Relaxed structures: InAlB2P4

One point defect at a time was put into InAlB2P4: P vacancy (next to 1 Al and 3 B); Al vacancy; In vacancy. The perfect cell has 32 atoms. Its lattice was held, and the atoms relaxed.

InAlB2P4 (R3m), relaxed in r2SCAN (VASP):
{"group": "R3m", "cell": {"a": 3.602, "c": 36.422}, "sites": [["Al", "3a", 0, 0, 0.5079], ["B", "3a", 0, 0, 0.2563], ["B", "3a", 0, 0, 0.9935], ["In", "3a", 0, 0, 0.7471], ["P", "3a", 0, 0, 0.0469], ["P", "3a", 0, 0, 0.3099], ["P", "3a", 0, 0, 0.5728], ["P", "3a", 0, 0, 0.8156]]}

A neutral P vacancy (next to 1 Al and 3 B) in InAlB2P4 (R3m), 32-atom cell, relaxed in r2SCAN (VASP):
{"group": "R3m", "cell": {"a": 7.205, "c": 36.422}, "sites": [["Al", "3a", 0, 0, 0.9802], ["Al", "9b", 0.0004, 0.5002, 0.9954], ["B", "3a", 0, 0, 0.2453], ["B", "3a", 0, 0, 0.4999], ["B", "9b", 0.0928, 0.1856, 0.5731], ["B", "9b", 0.1696, 0.3392, 0.8427], ["In", "3a", 0, 0, 0.7564], ["In", "9b", 0.0121, 0.506, 0.751], ["P", "3a", 0, 0, 0.1923], ["P", "3a", 0, 0, 0.4474], ["P", "3a", 0, 0, 0.688], ["P", "9b", 0.019, 0.5095, 0.1901], ["P", "9b", 0.0212, 0.5106, 0.6825], ["P", "9b", 0.1668, 0.3335, 0.264], ["P", "9b", 0.1691, 0.3382, 0.7892]]}

A neutral P vacancy (next to 1 Al and 3 B) in InAlB2P4 (R3m), 32-atom cell, relaxed in PBE (GPAW):
{"group": "R3m", "cell": {"a": 7.229, "c": 36.665}, "sites": [["Al", "3a", 0, 0, 0.5225], ["Al", "9b", 0.1675, 0.335, 0.8377], ["B", "3a", 0, 0, 0.2546], ["B", "3a", 0, 0, 0.9998], ["B", "9b", 0.0059, 0.5029, 0.9903], ["B", "9b", 0.184, 0.092, 0.9269], ["In", "3a", 0, 0, 0.7433], ["In", "9b", 0.173, 0.3461, 0.0827], ["P", "3a", 0, 0, 0.0524], ["P", "3a", 0, 0, 0.3075], ["P", "3a", 0, 0, 0.8116], ["P", "9b", 0.006, 0.503, 0.0436], ["P", "9b", 0.1668, 0.3337, 0.9027], ["P", "9b", 0.1763, 0.3526, 0.6431], ["P", "9b", 0.18, 0.36, 0.1513]]}

A neutral Al vacancy in InAlB2P4 (R3m), 32-atom cell, relaxed in r2SCAN (VASP):
{"group": "R3m", "cell": {"a": 7.205, "c": 36.422}, "sites": [["Al", "9b", 0.0085, 0.5043, 0.4941], ["B", "3a", 0, 0, 0.0066], ["B", "3a", 0, 0, 0.745], ["B", "9b", 0.167, 0.3341, 0.3403], ["B", "9b", 0.1689, 0.3378, 0.0781], ["In", "3a", 0, 0, 0.2529], ["In", "9b", 0.1677, 0.3355, 0.5824], ["P", "3a", 0, 0, 0.1848], ["P", "3a", 0, 0, 0.4273], ["P", "3a", 0, 0, 0.6912], ["P", "3a", 0, 0, 0.9532], ["P", "9b", 0.0004, 0.5002, 0.4283], ["P", "9b", 0.0441, 0.522, 0.1816], ["P", "9b", 0.167, 0.334, 0.0241], ["P", "9b", 0.1698, 0.3396, 0.2867]]}

A neutral Al vacancy in InAlB2P4 (R3m), 32-atom cell, relaxed in PBE (GPAW):
{"group": "R3m", "cell": {"a": 7.229, "c": 36.665}, "sites": [["Al", "9b", 0.1722, 0.3443, 0.3391], ["B", "3a", 0, 0, 0.4932], ["B", "3a", 0, 0, 0.755], ["B", "9b", 0.0008, 0.5004, 0.4928], ["B", "9b", 0.0044, 0.5022, 0.7552], ["In", "3a", 0, 0, 0.2469], ["In", "9b", 0.0028, 0.5014, 0.2513], ["P", "3a", 0, 0, 0.0725], ["P", "3a", 0, 0, 0.3152], ["P", "3a", 0, 0, 0.5466], ["P", "3a", 0, 0, 0.8087], ["P", "9b", 0.0005, 0.5002, 0.8091], ["P", "9b", 0.0078, 0.5039, 0.5463], ["P", "9b", 0.1668, 0.3336, 0.4052], ["P", "9b", 0.1929, 0.3858, 0.6522]]}

A neutral In vacancy in InAlB2P4 (R3m), 32-atom cell, relaxed in r2SCAN (VASP):
{"group": "R3m", "cell": {"a": 7.205, "c": 36.422}, "sites": [["Al", "3a", 0, 0, 0.4924], ["Al", "9b", 0.1763, 0.3525, 0.8265], ["B", "3a", 0, 0, 0.0056], ["B", "3a", 0, 0, 0.7414], ["B", "9b", 0.0031, 0.5016, 0.7445], ["B", "9b", 0.0201, 0.51, 0.006], ["In", "9b", 0.039, 0.5195, 0.2519], ["P", "3a", 0, 0, 0.1908], ["P", "3a", 0, 0, 0.4274], ["P", "3a", 0, 0, 0.6856], ["P", "3a", 0, 0, 0.9513], ["P", "9b", 0.0009, 0.5004, 0.4272], ["P", "9b", 0.1074, 0.2149, 0.2873], ["P", "9b", 0.1674, 0.3347, 0.0246], ["P", "9b", 0.1689, 0.3378, 0.5163]]}

A neutral In vacancy in InAlB2P4 (R3m), 32-atom cell, relaxed in PBE (GPAW):
{"group": "R3m", "cell": {"a": 7.229, "c": 36.665}, "sites": [["Al", "3a", 0, 0, 0.5077], ["Al", "9b", 0.0211, 0.5106, 0.5072], ["B", "3a", 0, 0, 0.2586], ["B", "3a", 0, 0, 0.9942], ["B", "9b", 0.1682, 0.3364, 0.589], ["B", "9b", 0.1759, 0.3519, 0.3272], ["In", "9b", 0.1857, 0.3714, 0.0814], ["P", "3a", 0, 0, 0.0483], ["P", "3a", 0, 0, 0.3141], ["P", "3a", 0, 0, 0.5729], ["P", "3a", 0, 0, 0.8085], ["P", "9b", 0.0013, 0.5007, 0.3088], ["P", "9b", 0.0055, 0.5028, 0.8171], ["P", "9b", 0.167, 0.334, 0.9065], ["P", "9b", 0.2173, 0.1087, 0.7123]]}
